Relaxed structures: Zr2TiO6

In Zr2TiO6, every Ti atom was replaced by Ge or Hf. Each began in the structure of Zr2TiO6, and the atoms and the lattice relaxed within its symmetry.

Zr2TiO6 (I4/mmm), unstable to distortion according to a learned potential, relaxed in r2SCAN (VASP):
{"group": "I4/mmm", "cell": {"a": 3.537, "c": 15.02}, "sites": [["O", "4d", 0, 0.5, 0.25], ["O", "8g", 0, 0.5, 0.0794], ["Ti", "2a", 0, 0, 0], ["Zr", "4e", 0, 0, 0.3354]]}

Zr2GeO6 (I4/mmm), unstable to distortion according to a learned potential, relaxed in r2SCAN (VASP):
{"group": "I4/mmm", "cell": {"a": 3.534, "c": 15.029}, "sites": [["Ge", "2a", 0, 0, 0], ["O", "4d", 0, 0.5, 0.25], ["O", "8g", 0, 0.5, 0.0789], ["Zr", "4e", 0, 0, 0.3352]]}

Zr2HfO6 (I4/mmm), unstable to distortion according to a learned potential, relaxed in r2SCAN (VASP):
{"group": "I4/mmm", "cell": {"a": 3.586, "c": 15.219}, "sites": [["Hf", "2a", 0, 0, 0], ["O", "4d", 0, 0.5, 0.25], ["O", "8g", 0, 0.5, 0.0823], ["Zr", "4e", 0, 0, 0.3338]]}

Zr2HfO6 (I4/mmm), held on the lattice of Zr2TiO6, relaxed in r2SCAN (VASP):
{"group": "I4/mmm", "cell": {"a": 3.537, "c": 15.02}, "sites": [["Hf", "2a", 0, 0, 0], ["O", "4d", 0, 0.5, 0.25], ["O", "8g", 0, 0.5, 0.0823], ["Zr", "4e", 0, 0, 0.3338]]}

Zr2HfO6 (I4/mmm), held on the lattice of Zr2TiO6, relaxed in PBEsol (Quantum ESPRESSO):
{"group": "I4/mmm", "cell": {"a": 3.519, "c": 14.943}, "sites": [["Hf", "2a", 0, 0, 0], ["O", "4d", 0, 0.5, 0.25], ["O", "8g", 0, 0.5, 0.0827], ["Zr", "4e", 0, 0, 0.3336]]}
